Relaxed structures: Y2Fe17

One point defect at a time was put into Y2Fe17: Fe vacancy (13-fold site); Y vacancy. The perfect cell has 38 atoms. Its lattice was held, and the atoms relaxed.

Y2Fe17 (R-3m), spin-polarized, relaxed in r2SCAN:
{"group": "R-3m", "cell": {"a": 8.557, "c": 12.344}, "sites": [["Fe", "6c", 0, 0, 0.0966], ["Fe", "9d", 0, 0.5, 0.5], ["Fe", "18f", 0, 0.2926, 0], ["Fe", "18h", 0.0008, 0.5004, 0.845], ["Y", "6c", 0, 0, 0.3397]]}

A neutral Fe vacancy (13-fold site) in Y2Fe17 (R-3m), 38-atom cell, spin-polarized, relaxed in r2SCAN:
{"group": "R3m", "cell": {"a": 8.557, "c": 24.688}, "sites": [["Fe", "3a", 0, 0, 0.0354], ["Fe", "3a", 0, 0, 0.4524], ["Fe", "3a", 0, 0, 0.5485], ["Fe", "9b", 0.0011, 0.5006, 0.2517], ["Fe", "9b", 0.0023, 0.5011, 0.0791], ["Fe", "9b", 0.0033, 0.5016, 0.7496], ["Fe", "9b", 0.1675, 0.335, 0.7542], ["Fe", "9b", 0.1683, 0.3366, 0.2556], ["Fe", "9b", 0.1697, 0.3394, 0.9128], ["Fe", "18c", 0.0006, 0.3023, 0.0002], ["Fe", "18c", 0.0009, 0.2953, 0.5005], ["Y", "3a", 0, 0, 0.1663], ["Y", "3a", 0, 0, 0.3308], ["Y", "3a", 0, 0, 0.6709], ["Y", "3a", 0, 0, 0.8297]]}

A neutral Fe vacancy (13-fold site) in Y2Fe17 (R-3m), 38-atom cell, spin-polarized, relaxed in PBEsol:
{"group": "R3m", "cell": {"a": 8.216, "c": 24.181}, "sites": [["Fe", "3a", 0, 0, 0.0344], ["Fe", "3a", 0, 0, 0.4531], ["Fe", "3a", 0, 0, 0.5485], ["Fe", "9b", 0.0008, 0.5004, 0.0802], ["Fe", "9b", 0.0028, 0.5014, 0.7494], ["Fe", "9b", 0.0045, 0.5022, 0.5817], ["Fe", "9b", 0.1667, 0.3334, 0.2537], ["Fe", "9b", 0.1684, 0.3368, 0.7529], ["Fe", "9b", 0.1686, 0.3372, 0.5849], ["Fe", "18c", 0.0006, 0.2981, 0.5006], ["Fe", "18c", 0.0293, 0.3625, 0.6663], ["Y", "3a", 0, 0, 0.1697], ["Y", "3a", 0, 0, 0.3292], ["Y", "3a", 0, 0, 0.6713], ["Y", "3a", 0, 0, 0.8309]]}

A neutral Y vacancy in Y2Fe17 (R-3m), 38-atom cell, spin-polarized, relaxed in r2SCAN:
{"group": "R3m", "cell": {"a": 8.557, "c": 24.688}, "sites": [["Fe", "3a", 0, 0, 0.0479], ["Fe", "3a", 0, 0, 0.4516], ["Fe", "3a", 0, 0, 0.5482], ["Fe", "3a", 0, 0, 0.9484], ["Fe", "9b", 0.0011, 0.5005, 0.7503], ["Fe", "9b", 0.0033, 0.5017, 0.5769], ["Fe", "9b", 0.0048, 0.5024, 0.2512], ["Fe", "9b", 0.0075, 0.5037, 0.0757], ["Fe", "9b", 0.0079, 0.5039, 0.4237], ["Fe", "9b", 0.1671, 0.3342, 0.2564], ["Fe", "18c", 0.0025, 0.2899, 0.5003], ["Fe", "18c", 0.0427, 0.3756, 0.6671], ["Y", "3a", 0, 0, 0.169], ["Y", "3a", 0, 0, 0.3304], ["Y", "3a", 0, 0, 0.6683]]}

A neutral Y vacancy in Y2Fe17 (R-3m), 38-atom cell, spin-polarized, relaxed in PBEsol:
{"group": "R3m", "cell": {"a": 8.216, "c": 24.181}, "sites": [["Fe", "3a", 0, 0, 0.0472], ["Fe", "3a", 0, 0, 0.4528], ["Fe", "3a", 0, 0, 0.5473], ["Fe", "3a", 0, 0, 0.9494], ["Fe", "9b", 0.0007, 0.5004, 0.0795], ["Fe", "9b", 0.001, 0.5005, 0.2502], ["Fe", "9b", 0.0015, 0.5008, 0.7512], ["Fe", "9b", 0.0032, 0.5016, 0.5796], ["Fe", "9b", 0.0054, 0.5027, 0.4208], ["Fe", "9b", 0.1668, 0.3337, 0.253], ["Fe", "18c", 0, 0.2969, 0], ["Fe", "18c", 0.0072, 0.3102, 0.5003], ["Y", "3a", 0, 0, 0.171], ["Y", "3a", 0, 0, 0.329], ["Y", "3a", 0, 0, 0.6699]]}
